Monoclinic Ba4Cl5F3 from first principles

Ba4Cl5F3 was derived from BaBr2 (Pnma) by replacing Br by F, then replacing 62.5% of the F by Cl in an ordered pattern.

Method
We optimised the atoms and lattice with plane-wave PBEsol in our DFT code, keeping the symmetry. We then ran the hybrid HSE06@PBE (GPAW) on the result. For comparison we relaxed it with the machine-learned potential SevenNet-0 and r2SCAN+rVV10 (our DFT code).

Computing times, on virtual CPUs of a shared Intel Xeon (Granite Rapids) server
Method | k-points | One run
PBEsol (our DFT code) | 4×7×4 | 66 s on 1 CPU
r2SCAN+rVV10 (our DFT code) | 4×7×4 | 2.2 min on 1 CPU
HSE06@PBE (GPAW) | 2×4×2 | not given
SevenNet-0 | n/a | under 1 s on 1 CPU
One run is the wall time to compute the 12-atom cell from scratch, at fixed geometry with those k-points, plus any analysis of its bands, orbitals and charges, which differs between methods.

An atom moved by 1.3 Å as the cell relaxed, so its bonds may not be those that it was built with.

Structure
The crystal is monoclinic, Pm (No. 6), with a = 7.413 Å, b = 4.494 Å, c = 8.981 Å, β = 97.8°. Its sites are F 1b (0.942, 1/2, 0.944), 1b (0.618, 1/2, 0.082), 1b (0.155, 1/2, 0.420); Cl 1a (0.998, 0, 0.212), 1b (0.549, 1/2, 0.655), 1a (0.493, 0, 0.288), 1a (0.309, 0, 0.885), 1a (0.882, 0, 0.595); Ba 1b (0.256, 1/2, 0.100), 1a (0.743, 0, 0.914), 1b (0.787, 1/2, 0.362), 1a (0.269, 0, 0.543).

Properties
Band gap (eV): PBEsol gives 5.12, HSE06@PBE gives 6.58, r2SCAN+rVV10 gives 5.72
Formation energy (eV/atom): PBEsol gives −3.091, SevenNet-0 gives −3.084, r2SCAN+rVV10 gives −3.448
Volume per atom (Å³): PBEsol gives 24.70, SevenNet-0 gives 26.70, r2SCAN+rVV10 gives 25.12
Bulk modulus (GPa): PBEsol gives 38
Harmonic-mean electron mass (m_e): PBEsol gives 0.878, r2SCAN+rVV10 gives 0.842
Mean electronic permittivity: PBEsol gives 3.09

In PBEsol the gap is direct; the valence edge is mainly Cl p; the conduction edge is mainly Ba d.

Stability
At 0 K, PBEsol finds a vibration that is very soft or unstable.